Relaxed structures: WB2

The amount of N in WB2 was varied, by putting it in place of one B atom (site 3 of 3) in cells of 36 and 12 atoms. In each cell the atoms and the lattice relaxed.

N substituting for B (site 3 of 3) in WB2 (P63/mmc), 4.17% N, relaxed in r2SCAN (VASP):
{"group": "P-62m", "cell": {"a": 5.141, "c": 14.495}, "sites": [["B", "2c", "1/3", "2/3", 0], ["B", "2e", 0, 0, 0.2331], ["B", "3f", 0, 0.3122, 0], ["B", "3g", 0, 0.3326, 0.5], ["B", "3g", 0, 0.6665, 0.5], ["B", "4h", "1/3", "2/3", 0.2345], ["B", "6i", 0, 0.6663, 0.277], ["N", "1a", 0, 0, 0], ["W", "2e", 0, 0, 0.3879], ["W", "4h", "1/3", "2/3", 0.3876], ["W", "6i", 0, 0.6601, 0.128]]}

N substituting for B (site 3 of 3) in WB2 (P63/mmc), 4.17% N, relaxed in PBEsol (VASP):
{"group": "P-62m", "cell": {"a": 5.131, "c": 14.39}, "sites": [["B", "2c", "1/3", "2/3", 0], ["B", "2e", 0, 0, 0.2317], ["B", "3f", 0, 0.3114, 0], ["B", "3g", 0, 0.3327, 0.5], ["B", "3g", 0, 0.6665, 0.5], ["B", "4h", "1/3", "2/3", 0.2334], ["B", "6i", 0, 0.6665, 0.2766], ["N", "1a", 0, 0, 0], ["W", "2e", 0, 0, 0.3877], ["W", "4h", "1/3", "2/3", 0.3873], ["W", "6i", 0, 0.6595, 0.1259]]}

N substituting for B (site 3 of 3) in WB2 (P63/mmc), 12.5% N, relaxed in r2SCAN (VASP):
12
Lattice="2.9064 0 0 -1.4532 2.517 0 0 0 15.4132" pbc="T T T"
B 1.439 1.124 0.105
W -0.014 1.963 1.651
B 1.439 1.124 3.541
N -0.014 1.963 3.875
W -0.014 1.963 6.149
B 1.439 1.124 7.695
B -0.014 1.963 8.313
W 1.439 1.124 9.946
B -0.014 0.285 11.61
B -0.014 1.963 11.598
W 1.439 1.124 13.263
B -0.014 1.963 14.879

N substituting for B (site 3 of 3) in WB2 (P63/mmc), 12.5% N, relaxed in PBEsol (VASP):
12
Lattice="2.8981 0 0 -1.4491 2.5098 0 0 0.0001 15.3202" pbc="T T T"
B 1.435 1.121 0.118
W -0.014 1.957 1.663
B 1.435 1.12 3.54
N -0.014 1.957 3.857
W -0.014 1.958 6.084
B 1.435 1.121 7.627
B -0.014 1.958 8.257
W 1.435 1.121 9.878
B -0.014 0.284 11.536
B -0.014 1.958 11.527
W 1.435 1.121 13.185
B -0.014 1.958 14.793
